Relaxed structures: In4GaAs5

Films of In4GaAs5 with (100) faces were cut to different thicknesses. Each has the bulk's composition, and bare surfaces. Indices refer to the conventional cell of the ordered crystal (Imm2). On the cubic axes of the simpler crystal in which Ga and In aren't told apart, (100) is of the type {110}. The in-plane lattice was held at the bulk's, and all atoms relaxed.

The (100) surface of In4GaAs5 (Imm2), 4.3 Å film, relaxed in PBE (VASP):
20
Lattice="6.0989 0 0 0 21.5801 0 0 0 15.1573" pbc="T T F"
As 1.581 0 6.19
As 1.786 4.364 6.157
As 1.786 17.216 6.157
As 1.797 8.776 6.326
As 1.797 12.804 6.326
In 2.806 2.134 7.186
In 2.806 19.447 7.186
In 2.846 6.525 7.296
Ga 2.817 10.79 7.345
In 2.846 15.055 7.296
Ga 5.867 0 7.813
In 5.896 4.265 7.861
In 5.896 17.315 7.861
In 5.856 8.657 7.972
In 5.856 12.924 7.972
As 4.847 2.014 8.831
As 4.847 19.566 8.831
As 4.836 6.426 9
As 4.63 10.79 8.967
As 4.836 15.154 9

The (100) surface of In4GaAs5 (Imm2), 6.5 Å film, relaxed in PBE (VASP):
30
Lattice="6.0989 0 0 0 21.5801 0 0 0 17.3146" pbc="T T F"
As 1.511 4.347 6.206
As 1.511 17.233 6.206
As 1.554 8.792 6.251
As 1.554 12.788 6.251
As 1.339 0 6.365
In 2.824 2.145 6.882
In 2.844 6.547 6.857
In 2.844 15.033 6.857
In 2.824 19.435 6.882
Ga 2.8 10.79 6.969
Ga 0.262 0 8.657
As 4.845 2.058 8.657
In 0.31 4.283 8.657
As 4.827 6.479 8.657
In 0.271 8.698 8.657
As 4.637 10.79 8.657
In 0.271 12.882 8.657
As 4.827 15.102 8.657
In 0.31 17.297 8.657
As 4.845 19.522 8.657
Ga 2.8 10.79 10.346
In 2.824 2.145 10.432
In 2.824 19.435 10.432
In 2.844 6.547 10.457
In 2.844 15.033 10.457
As 1.339 0 10.95
As 1.511 4.347 11.108
As 1.554 8.792 11.063
As 1.554 12.788 11.063
As 1.511 17.233 11.108

The (100) surface of In4GaAs5 (Imm2), 8.6 Å film, relaxed in PBE (VASP):
40
Lattice="6.0989 0 0 0 21.5801 0 0 0 19.4719" pbc="T T F"
As 1.533 4.355 6.149
As 1.533 17.225 6.149
As 1.329 0 6.317
As 1.568 8.807 6.273
As 1.568 12.773 6.273
In 2.755 2.144 6.971
In 2.778 6.547 6.995
In 2.778 15.033 6.995
In 2.755 19.436 6.971
Ga 2.757 10.79 7.134
Ga 0.128 0 8.504
In 0.177 4.277 8.465
In 0.177 17.303 8.465
In 0.147 8.693 8.552
In 0.147 12.887 8.552
As 4.77 2.051 8.683
As 4.754 6.47 8.746
As 4.754 15.11 8.746
As 4.77 19.529 8.683
As 4.565 10.79 8.818
As 1.515 0 10.654
As 1.704 4.32 10.726
As 1.704 17.26 10.726
As 1.721 8.739 10.789
As 1.721 12.841 10.789
In 3.196 2.097 10.92
In 3.196 19.483 10.92
In 3.227 6.513 11.006
Ga 3.177 10.79 10.968
In 3.227 15.067 11.006
Ga 5.806 0 12.338
In 5.827 4.243 12.477
In 5.804 8.646 12.501
In 5.804 12.935 12.501
In 5.827 17.337 12.477
As 4.618 1.983 13.199
As 4.378 10.79 13.155
As 4.618 19.597 13.199
As 4.583 6.435 13.323
As 4.583 15.145 13.323
